Relaxed structures: NaGeP

In NaGeP, every Na atom was replaced by Li, K, Rb or Ag. Each began in the structure of NaGeP, and the atoms and the lattice relaxed within its symmetry.

NaGeP (R3m), relaxed in r2SCAN+rVV10 (VASP):
{"group": "R3m", "cell": {"a": 3.623, "c": 16.85}, "sites": [["Ge", "3a", 0, 0, 0.1948], ["Na", "3a", 0, 0, 0.9996], ["P", "3a", 0, 0, 0.792]]}

LiGeP (R3m), relaxed in r2SCAN+rVV10 (VASP):
{"group": "R3m", "cell": {"a": 3.566, "c": 15.141}, "sites": [["Ge", "3a", 0, 0, 0.8018], ["Li", "3a", 0, 0, 0.9969], ["P", "3a", 0, 0, 0.2148]]}

LiGeP (R3m), relaxed in LDA (SIESTA):
{"group": "R3m", "cell": {"a": 3.548, "c": 14.98}, "sites": [["Ge", "3a", 0, 0, 0.2001], ["Li", "3a", 0, 0, 0.0017], ["P", "3a", 0, 0, 0.7846]]}

KGeP (R3m), relaxed in r2SCAN+rVV10 (VASP):
{"group": "R3m", "cell": {"a": 3.716, "c": 18.702}, "sites": [["Ge", "3a", 0, 0, 0.1911], ["K", "3a", 0, 0, 0.9986], ["P", "3a", 0, 0, 0.7967]]}

KGeP (R3m), relaxed in LDA (SIESTA):
{"group": "R3m", "cell": {"a": 3.699, "c": 18.293}, "sites": [["Ge", "3a", 0, 0, 0.1924], ["K", "3a", 0, 0, 0.9987], ["P", "3a", 0, 0, 0.7953]]}

RbGeP (R3m), relaxed in r2SCAN+rVV10 (VASP):
{"group": "R3m", "cell": {"a": 3.752, "c": 19.58}, "sites": [["Ge", "3a", 0, 0, 0.1895], ["P", "3a", 0, 0, 0.7984], ["Rb", "3a", 0, 0, 0.9985]]}

RbGeP (R3m), relaxed in LDA (SIESTA):
{"group": "R3m", "cell": {"a": 3.741, "c": 19.122}, "sites": [["Ge", "3a", 0, 0, 0.1908], ["P", "3a", 0, 0, 0.7972], ["Rb", "3a", 0, 0, 0.9984]]}

AgGeP (R3m), unstable to distortion according to a learned potential, relaxed in r2SCAN (our DFT code):
{"group": "R3m", "cell": {"a": 3.538, "c": 16.148}, "sites": [["Ag", "3a", 0, 0, 0.0027], ["Ge", "3a", 0, 0, 0.8009], ["P", "3a", 0, 0, 0.21]]}

AgGeP (R3m), unstable to distortion according to a learned potential, relaxed in PBEsol (our DFT code):
{"group": "R3m", "cell": {"a": 3.535, "c": 15.398}, "sites": [["Ag", "3a", 0, 0, 0.0012], ["Ge", "3a", 0, 0, 0.7984], ["P", "3a", 0, 0, 0.2139]]}

AgGeP (R3m), unstable to distortion according to a learned potential, relaxed in r2SCAN+rVV10 (VASP):
{"group": "R3m", "cell": {"a": 3.519, "c": 16.019}, "sites": [["Ag", "3a", 0, 0, 0.0029], ["Ge", "3a", 0, 0, 0.8004], ["P", "3a", 0, 0, 0.2103]]}

AgGeP (R3m), unstable to distortion according to a learned potential, relaxed in LDA (SIESTA):
{"group": "R3m", "cell": {"a": 3.515, "c": 15.273}, "sites": [["Ag", "3a", 0, 0, 0.9984], ["Ge", "3a", 0, 0, 0.2027], ["P", "3a", 0, 0, 0.7853]]}

AgGeP (R3m), held on the lattice of NaGeP, relaxed in r2SCAN (our DFT code):
{"group": "R3m", "cell": {"a": 3.637, "c": 17.01}, "sites": [["Ag", "3a", 0, 0, 0.999], ["Ge", "3a", 0, 0, 0.8052], ["P", "3a", 0, 0, 0.2095]]}

AgGeP (R3m), held on the lattice of NaGeP, relaxed in PBEsol (our DFT code):
{"group": "R3m", "cell": {"a": 3.61, "c": 17.098}, "sites": [["Ag", "3a", 0, 0, 0.99], ["Ge", "3a", 0, 0, 0.8084], ["P", "3a", 0, 0, 0.2151]]}

AgGeP (R3m), held on the lattice of NaGeP, relaxed in r2SCAN+rVV10 (VASP):
{"group": "R3m", "cell": {"a": 3.623, "c": 16.85}, "sites": [["Ag", "3a", 0, 0, 0.9991], ["Ge", "3a", 0, 0, 0.1962], ["P", "3a", 0, 0, 0.7911]]}

AgGeP (R3m), held on the lattice of NaGeP, relaxed in LDA (SIESTA):
{"group": "R3m", "cell": {"a": 3.6, "c": 16.748}, "sites": [["Ag", "3a", 0, 0, 0.0053], ["Ge", "3a", 0, 0, 0.1952], ["P", "3a", 0, 0, 0.7859]]}
